Magnetic moments of Eu4SnSb2 (I-42d)

The starting structure is that of La4SnBi2 (I-42d), with La replaced by Eu, and Bi replaced by Sb.

VASP relaxed the atoms and the lattice in PBE+U, with PBE PAW potentials (Sn_d, Sb, Eu), a 520 eV cutoff, Gaussian smearing of 0.1 eV, U = 6 eV on Eu f and 4×4×4 k-points along the computed cell's own vectors. The spins are collinear and spin–orbit coupling is left out, so no moment has an orbital part. An atom's moment is the part within a sphere round it, so the atoms' moments needn't add up to the cell's. In a test, a search of spin orders like the one below ended with antiparallel spins for three in four known antiferromagnets, and with parallel ones for seven in eight ferromagnets.

Computing times, on virtual CPUs of a shared server
Method | k-points | Work | Runs | Total CPU time
PBE+U (VASP) | 4×4×4 | 1 cell of 14 atoms, relaxed | 9 | 38 h
A total includes any relaxation, mostly from another method's geometry, and further runs for band edges, spin states, other properties or references, whose cells and meshes can differ.

The PBE+U formation energy is against the pure elements, each relaxed by the same method, and has no fitted corrections. In a test on known compounds, such values lay typically 0.05 eV per atom from measured enthalpies, and over 0.18 in one case of ten. It doesn't show whether the crystal is stable against other compounds.

The crystal is tetragonal (I-42d). Its 14-atom cell in POSCAR format:
Eu4SnSb2
1.0
-4.9587 4.9587 4.9366
4.9587 -4.9587 4.9366
4.9587 4.9587 -4.9366
Sn Sb Eu
2 4 8
Direct
0.75 0.25 0.5
0 0 0
0.375 0.4952 0.6202
0.875 0.7548 0.3798
0.5048 0.125 0.8798
0.2452 0.625 0.1202
0.9788 0.3802 0.2505
0.1297 0.7283 0.7495
0.6203 0.8698 0.0986
0.7712 0.5217 0.9014
0.1302 0.2288 0.7505
0.4783 0.3797 0.2495
0.6198 0.8703 0.5986
0.2717 0.0212 0.4014

Spin moments in μB, in the same order of atoms:
PBE+U: 0.00 0.00 0.00 0.00 0.00 0.00 6.75 6.75 6.75 6.75 −6.75 −6.75 −6.75 −6.75

Property | Method and value
Net spin moment of the 14-atom cell | PBE+U gives 0.00 μB
Formation energy | PBE+U gives −0.835 eV/atom
Volume | PBE+U gives 34.68 Å³ per atom

In PBE+U the state given has antiparallel spins that cancel, and no gap or one of under 0.1 eV. Its spins started with sizes of 7 μB on Eu. The crystal was first relaxed from a start with parallel spins, and two other patterns of signs were then tried at that geometry. The lower lay 11 meV per atom of Eu below the first state, so it was relaxed in its turn and is the one given. The first had parallel spins, with a net moment of 57.54 μB for this cell. An order that wasn't tried may lie lower. The relaxation kept the symmetry of the atoms and their starting spins. Any distortions of under 0.02 Å were then averaged out.